Relaxed structures: TiMoMgC

Superlattices of TiMoMgC and ZrMoMgC were built with (0001) interfaces. Each has n planes of Ti and then n of Zr, and n was varied. Each stands free: its atoms and lattice relaxed, so the two kinds of layer share one in-plane lattice. The two pure crystals are given unstrained, in the same structure.

ZrTiMo2Mg2C2 (P3m1), 1 + 1 superlattice, relaxed in PBEsol:
{"group": "P3m1", "cell": {"a": 3.095, "c": 14.799}, "sites": [["C", "1a", 0, 0, 0.4255], ["C", "1a", 0, 0, 0.91], ["Mg", "1b", "1/3", "2/3", 0.6733], ["Mg", "1c", "2/3", "1/3", 0.1868], ["Mo", "1b", "1/3", "2/3", 0.3491], ["Mo", "1c", "2/3", "1/3", 0.8362], ["Ti", "1c", "2/3", "1/3", 0.4988], ["Zr", "1b", "1/3", "2/3", 0.0004]]}

ZrTiMo2Mg2C2 (P3m1), 2 + 2 superlattice, relaxed in r2SCAN:
{"group": "P3m1", "cell": {"a": 3.116, "c": 29.79}, "sites": [["C", "1a", 0, 0, 0.2093], ["C", "1a", 0, 0, 0.4516], ["C", "1a", 0, 0, 0.7085], ["C", "1a", 0, 0, 0.9662], ["Mg", "1b", "1/3", "2/3", 0.3332], ["Mg", "1b", "1/3", "2/3", 0.8469], ["Mg", "1c", "2/3", "1/3", 0.09], ["Mg", "1c", "2/3", "1/3", 0.5901], ["Mo", "1b", "1/3", "2/3", 0.171], ["Mo", "1b", "1/3", "2/3", 0.6715], ["Mo", "1c", "2/3", "1/3", 0.4146], ["Mo", "1c", "2/3", "1/3", 0.9279], ["Ti", "1b", "1/3", "2/3", 0.0027], ["Ti", "1c", "2/3", "1/3", 0.2459], ["Zr", "1b", "1/3", "2/3", 0.497], ["Zr", "1c", "2/3", "1/3", 0.7538]]}

ZrTiMo2Mg2C2 (P3m1), 2 + 2 superlattice, relaxed in PBEsol:
{"group": "P3m1", "cell": {"a": 3.096, "c": 29.576}, "sites": [["C", "1a", 0, 0, 0.2093], ["C", "1a", 0, 0, 0.4515], ["C", "1a", 0, 0, 0.7085], ["C", "1a", 0, 0, 0.9663], ["Mg", "1b", "1/3", "2/3", 0.333], ["Mg", "1b", "1/3", "2/3", 0.847], ["Mg", "1c", "2/3", "1/3", 0.0899], ["Mg", "1c", "2/3", "1/3", 0.5901], ["Mo", "1b", "1/3", "2/3", 0.171], ["Mo", "1b", "1/3", "2/3", 0.6716], ["Mo", "1c", "2/3", "1/3", 0.4146], ["Mo", "1c", "2/3", "1/3", 0.9281], ["Ti", "1b", "1/3", "2/3", 0.0029], ["Ti", "1c", "2/3", "1/3", 0.2459], ["Zr", "1b", "1/3", "2/3", 0.4967], ["Zr", "1c", "2/3", "1/3", 0.7536]]}

ZrMoMgC (P63mc), relaxed in PBEsol:
{"group": "P6_3mc", "cell": {"a": 3.149, "c": 15.068}, "sites": [["C", "2a", 0, 0, 0.4136], ["Mg", "2b", "1/3", "2/3", 0.6835], ["Mo", "2b", "1/3", "2/3", 0.3423], ["Zr", "2b", "1/3", "2/3", 0.0006]]}
